Relaxed structures: InTe

In a sheet of InTe, one In atom in 18 was replaced by Cd or Hg. All runs used one cell of 36 atoms, in which the atoms and the in-plane lattice relaxed.

Cd substituting for In in a sheet of InTe, 1 in 18, spin-polarized, relaxed in PBEsol:
36
Lattice="12.9364 0 0 -6.4682 11.2032 0 0 0 18.5866" pbc="T T F"
Te -2.148 6.228 6.527
Te 2.148 6.228 6.527
Te 0 9.95 6.527
Te 0 2.547 6.614
Te 4.318 2.493 6.557
Te 8.619 2.493 6.557
Te 6.468 6.218 6.557
Te -4.262 9.93 6.614
Te 4.262 9.93 6.614
Cd 0 0 7.759
In 4.343 -0.001 7.917
In 8.594 -0.001 7.917
In 6.468 3.734 7.93
In -2.171 3.761 7.917
In 2.171 3.761 7.917
In -4.296 7.443 7.917
In 4.296 7.443 7.917
In 0 7.469 7.911
In 0 0 10.554
In 4.354 0.011 10.685
In 8.582 0.011 10.685
In 6.468 3.734 10.698
In 2.187 3.765 10.685
In 10.75 3.765 10.685
In 4.301 7.427 10.685
In 8.636 7.427 10.685
In 0 7.469 10.686
Te 0 2.485 11.961
Te -4.316 9.961 11.961
Te 4.316 9.961 11.961
Te 4.315 2.492 12.074
Te 8.621 2.492 12.074
Te -2.143 6.231 12.093
Te 2.143 6.231 12.093
Te 6.468 6.22 12.074
Te 0 9.944 12.093

Hg substituting for In in a sheet of InTe, 1 in 18, spin-polarized, relaxed in PBEsol:
36
Lattice="12.9366 0 0 -6.4683 11.2035 0 0 0 18.5866" pbc="T T F"
Te -2.147 6.229 6.516
Te 2.147 6.229 6.516
Te 0 9.948 6.516
Te 0 2.527 6.628
Te 4.317 2.492 6.551
Te 8.62 2.492 6.551
Te 6.468 6.219 6.551
Te -4.28 9.94 6.628
Te 4.28 9.94 6.628
Hg 0 0 7.88
In 6.468 3.734 7.922
In -2.168 3.762 7.907
In 2.168 3.762 7.907
In -4.294 7.445 7.907
In 4.294 7.445 7.907
In 0 7.469 7.903
In -2.126 11.2 7.907
In 2.126 11.2 7.907
In 0 0 10.613
In 4.358 0.013 10.675
In 8.579 0.013 10.675
In 6.468 3.734 10.69
In 2.19 3.768 10.675
In 10.746 3.768 10.675
In 4.301 7.423 10.675
In 8.636 7.423 10.675
In 0 7.469 10.678
Te 0 2.501 11.965
Te -4.303 9.953 11.965
Te 4.303 9.953 11.965
Te 4.315 2.492 12.067
Te 8.621 2.492 12.067
Te -2.143 6.232 12.087
Te 2.143 6.232 12.087
Te 6.468 6.22 12.067
Te 0 9.943 12.087
